Monoclinic CdHgZn6Te7Se from first principles

CdHgZn6Te7Se was modelled from CdHgZn6Te8 (Cm; itself made from ZnTe by substitution) by replacing 12.5% of the Te by Se in an ordered pattern.

r2SCAN: meta-GGA DFT (VASP), gave the structure
HSE06: hybrid DFT (VASP), at the r2SCAN geometry

Computing times, on virtual CPUs of a shared Intel Xeon server
Method | k-points | One run
r2SCAN (VASP) | 6×4×6 | 5.5 min on 16 CPUs
HSEsol (VASP) | 3×2×3 | 6.5 min on 16 CPUs
HSE06 (VASP) | 3×2×3 | 6.8 min on 16 CPUs
One run is the wall time to compute the 16-atom cell from scratch, at fixed geometry with those k-points, plus any analysis of its bands, orbitals and charges, which differs between methods.

Spin-orbit coupling is left out of the properties listed below, though the crystal holds Hg and Te.

data_CdHgZn6Te7Se
_symmetry_space_group_name_H-M 'Cm'
_symmetry_Int_Tables_number 8
_cell_length_a 29.759
_cell_length_b 4.349
_cell_length_c 7.519
_cell_angle_alpha 90
_cell_angle_beta 104.62
_cell_angle_gamma 90
loop_
_atom_site_label
_atom_site_fract_x
_atom_site_fract_y
_atom_site_fract_z
Zn1 0.9907 0 0.3232
Zn2 0.3777 0 0.057
Zn3 0.4965 0 0.8299
Zn4 0.8774 0 0.5304
Zn5 0.2562 0 0.5907
Zn6 0.7536 0 0.0878
Cd1 0.6214 0 0.292
Se1 0.9044 0 0.2373
Te1 0.2854 0 0.956
Te2 0.405 0 0.7383
Te3 0.7853 0 0.4503
Te4 0.1643 0 0.4946
Te5 0.5236 0 0.1937
Te6 0.6622 0 0.9974
Te7 0.0247 0 0.6877
Hg1 0.1217 0 0.7839

Band gap (eV): r2SCAN gives 0.82, HSE06 gives 1.25
Formation energy (eV/atom): r2SCAN gives −0.517
Volume per atom (Å³): r2SCAN gives 29.42
Harmonic-mean electron mass (m_e): r2SCAN gives 0.105

In r2SCAN the gap is direct; the valence edge is mainly Te p; the conduction edge is mainly Zn s and Te s. PBEsol in the program VASP disagrees on the band gap, giving 0.34 eV. Local-orbital AM05 in the program SIESTA disagrees on the band gap, giving 0.49 eV.

At 0 K, the machine-learned potential MACE-MPA-0 finds no imaginary vibration in a supercell of 32 atoms. Its r2SCAN energy of mixing from CdHgZn6Te8 and CdHgZn6Se8 in the Cm structure is +10 meV/atom.